Relaxed structures: MoP

Superlattices of MoP and MoAs were built with (10-10) interfaces. Each has n planes of P and then n of As, and n was varied. Each stands free: its atoms and lattice relaxed, so the two kinds of layer share one in-plane lattice. The two pure crystals are given unstrained, in the same structure.

MoP (P-6m2), relaxed in SCAN (VASP):
{"group": "P-6m2", "cell": {"a": 3.224, "c": 3.18}, "sites": [["Mo", "1e", "2/3", "1/3", 0], ["P", "1b", 0, 0, 0.5]]}

Mo2AsP (Pmm2), 1 + 1 superlattice, relaxed in PBEsol (GPAW):
{"group": "Pmm2", "cell": {"a": 3.242, "b": 3.253, "c": 5.692}, "sites": [["As", "1d", 0.5, 0.5, 0.8311], ["Mo", "1a", 0, 0, 0.0156], ["Mo", "1b", 0, 0.5, 0.486], ["P", "1c", 0.5, 0, 0.334]]}

Mo2AsP (Pmm2), 1 + 1 superlattice, relaxed in SCAN (VASP):
{"group": "Pmm2", "cell": {"a": 3.237, "b": 3.269, "c": 5.699}, "sites": [["As", "1d", 0.5, 0.5, 0.8318], ["Mo", "1a", 0, 0, 0.0131], ["Mo", "1b", 0, 0.5, 0.488], ["P", "1c", 0.5, 0, 0.3337]]}

Mo2AsP (Pmm2), 2 + 2 superlattice, relaxed in r2SCAN (VASP):
{"group": "Pmm2", "cell": {"a": 3.247, "b": 3.291, "c": 11.456}, "sites": [["As", "1c", 0.5, 0, 0.6618], ["As", "1d", 0.5, 0.5, 0.9208], ["Mo", "1a", 0, 0, 0.0109], ["Mo", "1a", 0, 0, 0.4895], ["Mo", "1b", 0, 0.5, 0.25], ["Mo", "1b", 0, 0.5, 0.7506], ["P", "1c", 0.5, 0, 0.171], ["P", "1d", 0.5, 0.5, 0.4121]]}

Mo2AsP (Pmm2), 2 + 2 superlattice, relaxed in PBEsol (GPAW):
{"group": "Pmm2", "cell": {"a": 3.24, "b": 3.262, "c": 11.36}, "sites": [["As", "1c", 0.5, 0, 0.6615], ["As", "1d", 0.5, 0.5, 0.9208], ["Mo", "1a", 0, 0, 0.011], ["Mo", "1a", 0, 0, 0.4894], ["Mo", "1b", 0, 0.5, 0.2499], ["Mo", "1b", 0, 0.5, 0.7507], ["P", "1c", 0.5, 0, 0.1712], ["P", "1d", 0.5, 0.5, 0.4121]]}

Mo2AsP (Pmm2), 3 + 3 superlattice, relaxed in r2SCAN (VASP):
{"group": "Pmm2", "cell": {"a": 3.248, "b": 3.293, "c": 17.172}, "sites": [["As", "1c", 0.5, 0, 0.7778], ["As", "1d", 0.5, 0.5, 0.6051], ["As", "1d", 0.5, 0.5, 0.9499], ["Mo", "1a", 0, 0, 0.01], ["Mo", "1a", 0, 0, 0.3307], ["Mo", "1a", 0, 0, 0.6644], ["Mo", "1b", 0, 0.5, 0.1693], ["Mo", "1b", 0, 0.5, 0.4901], ["Mo", "1b", 0, 0.5, 0.8362], ["P", "1c", 0.5, 0, 0.1168], ["P", "1c", 0.5, 0, 0.4387], ["P", "1d", 0.5, 0.5, 0.2776]]}

Mo2AsP (Pmm2), 3 + 3 superlattice, relaxed in PBEsol (GPAW):
{"group": "Pmm2", "cell": {"a": 3.241, "b": 3.263, "c": 17.026}, "sites": [["As", "1c", 0.5, 0, 0.7777], ["As", "1d", 0.5, 0.5, 0.6049], ["As", "1d", 0.5, 0.5, 0.95], ["Mo", "1a", 0, 0, 0.0101], ["Mo", "1a", 0, 0, 0.3306], ["Mo", "1a", 0, 0, 0.6644], ["Mo", "1b", 0, 0.5, 0.1693], ["Mo", "1b", 0, 0.5, 0.49], ["Mo", "1b", 0, 0.5, 0.8363], ["P", "1c", 0.5, 0, 0.117], ["P", "1c", 0.5, 0, 0.4386], ["P", "1d", 0.5, 0.5, 0.2776]]}

Mo2AsP (Pmm2), 4 + 4 superlattice, relaxed in r2SCAN (VASP):
{"group": "Pmm2", "cell": {"a": 3.248, "b": 3.293, "c": 22.891}, "sites": [["As", "1c", 0.5, 0, 0.5767], ["As", "1c", 0.5, 0, 0.8354], ["As", "1d", 0.5, 0.5, 0.7063], ["As", "1d", 0.5, 0.5, 0.9645], ["Mo", "1a", 0, 0, 0.0096], ["Mo", "1a", 0, 0, 0.25], ["Mo", "1a", 0, 0, 0.4905], ["Mo", "1a", 0, 0, 0.7502], ["Mo", "1b", 0, 0.5, 0.1291], ["Mo", "1b", 0, 0.5, 0.3709], ["Mo", "1b", 0, 0.5, 0.6212], ["Mo", "1b", 0, 0.5, 0.8792], ["P", "1c", 0.5, 0, 0.0897], ["P", "1c", 0.5, 0, 0.3311], ["P", "1d", 0.5, 0.5, 0.2103], ["P", "1d", 0.5, 0.5, 0.4519]]}

Mo2AsP (Pmm2), 4 + 4 superlattice, relaxed in PBEsol (GPAW):
{"group": "Pmm2", "cell": {"a": 3.242, "b": 3.263, "c": 22.693}, "sites": [["As", "1c", 0.5, 0, 0.5765], ["As", "1c", 0.5, 0, 0.8354], ["As", "1d", 0.5, 0.5, 0.7062], ["As", "1d", 0.5, 0.5, 0.9646], ["Mo", "1a", 0, 0, 0.0097], ["Mo", "1a", 0, 0, 0.25], ["Mo", "1a", 0, 0, 0.4904], ["Mo", "1a", 0, 0, 0.7502], ["Mo", "1b", 0, 0.5, 0.1291], ["Mo", "1b", 0, 0.5, 0.3707], ["Mo", "1b", 0, 0.5, 0.6212], ["Mo", "1b", 0, 0.5, 0.8794], ["P", "1c", 0.5, 0, 0.0899], ["P", "1c", 0.5, 0, 0.3311], ["P", "1d", 0.5, 0.5, 0.2104], ["P", "1d", 0.5, 0.5, 0.4518]]}

MoAs (P-6m2), relaxed in SCAN (VASP):
{"group": "P-6m2", "cell": {"a": 3.322, "c": 3.315}, "sites": [["As", "1b", 0, 0, 0.5], ["Mo", "1e", "2/3", "1/3", 0]]}
